Trigonal K2AgF3 from first principles

K2AgF3 was modelled from Li2AgF3 (P-3m1; itself made from LiF by substitution) by replacing Li by Cu, then replacing Cu by K.

Quantum ESPRESSO relaxed the cell in PBEsol, with GBRV 1.5 ultrasoft PBEsol pseudopotentials, cutoffs of 50 Ry for the orbitals and 400 Ry for the density, and Gaussian smearing of 0.1 eV. That geometry also served for r2SCAN (VASP) and all-electron PBE (FLEUR). A copy was also relaxed with the machine-learned potential SevenNet-0.

Computing times, on virtual CPUs of a shared server
Method | k-points | One run
PBEsol (Quantum ESPRESSO) | 13×13×3 | 81 s on 8 CPUs
PBE (FLEUR) | 13×13×3 | not given
r2SCAN (VASP) | 13×13×3 | not given
SevenNet-0 | n/a | under 1 s on 1 CPU
One run is the wall time to compute the 6-atom cell from scratch, at fixed geometry with those k-points, plus any analysis of its bands, orbitals and charges, which differs between methods.

The cell's proportions changed by 39% as it relaxed.

The crystal is trigonal (P-3m1). Its primitive cell in POSCAR format:
K2AgF3
1.0
3.6851 0 0
-1.8425 3.1914 0
0 0 8.7005
K F Ag
2 3 1
Direct
0.3333 0.6667 0.6789
0.6667 0.3333 0.3211
0.6667 0.3333 0.8532
0.3333 0.6667 0.1468
0 0 0.5
0 0 0

K has 6 F at 2.61 to 2.64 Å; Ag has 6 F at 2.48 Å.

At 0 K, local-orbital PBE in the program SIESTA finds no imaginary vibration at the zone centre, though SevenNet-0 finds it unstable against strain.

Band gap (eV): PBEsol gives 2.00, r2SCAN gives 2.55, PBE gives 2.15
Formation energy (eV/atom): PBEsol gives −2.083, SevenNet-0 gives −2.124
Volume per atom (Å³): PBEsol gives 17.05, SevenNet-0 gives 18.50
Harmonic-mean electron mass (m_e): PBE gives 0.686
Highest TO phonon at Γ (cm⁻¹): SevenNet-0 gives 248

In PBEsol the gap is direct; the valence edge is mainly Ag d and F p.